Crystal record: Mg10AlIn3 (Cm)

Mg10AlIn3 was built from Mg5In2 (C2/m) by replacing 25% of the In by Al in an ordered pattern.

Method
The geometry is from PBE (VASP, 450 eV cutoff) under symmetry constraints. Values from the machine-learned potential PET-MAD-S 1.6 follow a separate relaxation.

Computing times, on virtual CPUs of a shared server
Method | k-points | One run
PBE (VASP) | 6×6×5 | 2.3 min on 4 CPUs
r2SCAN (VASP) | 6×6×5 | 4.8 min on 8 CPUs
PET-MAD-S 1.6 | n/a | under 1 s on 1 CPU
One run is the wall time to compute the 14-atom cell from scratch, at fixed geometry with those k-points, plus any analysis of its bands, orbitals and charges, which differs between methods.

The density of states is a broadened average over interpolated bands, and can be 20% or more from the value at the Fermi level itself.

Structure
The crystal is monoclinic, Cm (No. 8), with a = 15.728 Å, b = 6.195 Å, c = 7.384 Å, β = 116.9°. Its sites are Mg 2a (0.5925, 0, 0.933), 2a (0.4107, 0, 0.077), 2a (0.9163, 0, 0.756), 2a (0.0841, 0, 0.245), 4b (0.0021, 0.251, 0.498), 4b (0.2657, 0.252, 0.285), 4b (0.2305, 0.253, 0.711); Al 2a (0.6170, 0, 0.347); In 2a (0.3835, 0, 0.654), 2a (0.8709, 0, 0.106), 2a (0.1285, 0, 0.893).

Properties
Property | Method and value
Formation energy (eV/atom) | PBE gives −0.056, PET-MAD-S 1.6 gives −0.099
Volume per atom (Å³) | PBE gives 22.92, PET-MAD-S 1.6 gives 22.44
Bulk modulus (GPa) | PET-MAD-S 1.6 gives 43
Density of states within 0.4 eV of E_F (states/eV per atom) | PBE gives 0.38

It has no band gap in PBE.

Stability
At 0 K, PET-MAD-S 1.6 finds no imaginary vibration at the zone centre.